Relaxed structures: IrCo2Ga

Films of IrCo2Ga with (110) faces were cut to different thicknesses. Each has the bulk's composition, and bare surfaces. The in-plane lattice was held at the bulk's, and all atoms relaxed.

The (110) surface of IrCo2Ga (F-43m), 4.1 Å film, spin-polarized, relaxed in r2SCAN:
8
Lattice="5.8548 0 0 0 4.14 0 0 0 15.0526" pbc="T T F"
Ga 1.423 0 6.221
Co 4.428 0 6.467
Co 2.972 2.07 6.654
Ir 5.814 2.07 6.693
Co 0.045 0 8.399
Ir 2.886 0 8.36
Co 1.5 2.07 8.585
Ga 4.351 2.07 8.831

The (110) surface of IrCo2Ga (F-43m), 4.1 Å film, spin-polarized, relaxed in PBEsol:
8
Lattice="5.8072 0 0 0 4.1063 0 0 0 15.0526" pbc="T T F"
Ga 1.467 0 6.229
Co 4.336 0 6.524
Ir 5.76 2.053 6.621
Co 2.955 2.053 6.698
Co 0.051 0 8.355
Ir 2.856 0 8.432
Co 1.432 2.053 8.528
Ga 4.371 2.053 8.824

The (110) surface of IrCo2Ga (F-43m), 6.2 Å film, spin-polarized, relaxed in r2SCAN:
12
Lattice="5.8548 0 0 0 4.14 0 0 0 17.1052" pbc="T T F"
Ga 1.445 0 6.319
Co 4.374 0 6.519
Co 2.96 2.07 6.567
Ir 5.841 2.07 6.55
Co 0.05 0 8.553
Ir 2.897 0 8.553
Co 1.47 2.07 8.553
Ga 4.401 2.07 8.553
Co 2.96 2.07 10.538
Co 4.374 0 10.586
Ir 5.841 2.07 10.555
Ga 1.445 0 10.786

The (110) surface of IrCo2Ga (F-43m), 6.2 Å film, spin-polarized, relaxed in PBEsol:
12
Lattice="5.8072 0 0 0 4.1063 0 0 0 17.1052" pbc="T T F"
Ga 1.462 0 6.276
Ir 5.787 2.053 6.548
Co 4.338 0 6.571
Co 2.914 2.053 6.653
Co 0.081 0 8.553
Ir 2.859 0 8.553
Co 1.421 2.053 8.553
Ga 4.384 2.053 8.553
Co 4.338 0 10.534
Co 2.914 2.053 10.453
Ir 5.787 2.053 10.557
Ga 1.462 0 10.829

The (110) surface of IrCo2Ga (F-43m), 8.2 Å film, spin-polarized, relaxed in r2SCAN:
16
Lattice="5.8548 0 0 0 4.14 0 0 0 19.1579" pbc="T T F"
Ga 1.443 0 6.279
Co 4.38 0 6.433
Ir 5.822 2.07 6.546
Co 2.97 2.07 6.593
Co 0.016 0 8.538
Ir 2.926 0 8.489
Co 1.448 2.07 8.51
Ga 4.414 2.07 8.604
Ga 1.487 0 10.554
Co 4.376 0 10.648
Co 2.943 2.07 10.62
Ir 5.853 2.07 10.669
Co 0.042 0 12.565
Ir 2.894 0 12.612
Co 1.453 2.07 12.725
Ga 4.37 2.07 12.879

The (110) surface of IrCo2Ga (F-43m), 8.2 Å film, spin-polarized, relaxed in PBEsol:
16
Lattice="5.8072 0 0 0 4.1063 0 0 0 19.1579" pbc="T T F"
Ga 1.447 0 6.252
Co 4.372 0 6.488
Ir 5.778 2.053 6.592
Co 2.897 2.053 6.689
Ir 2.895 0 8.45
Co 0.032 0 8.494
Co 1.425 2.053 8.599
Ga 4.383 2.053 8.644
Ga 1.479 0 10.514
Co 4.329 0 10.559
Co 2.936 2.053 10.664
Ir 5.799 2.053 10.708
Co 5.8 0 12.468
Ir 2.874 0 12.566
Co 1.468 2.053 12.67
Ga 4.35 2.053 12.906
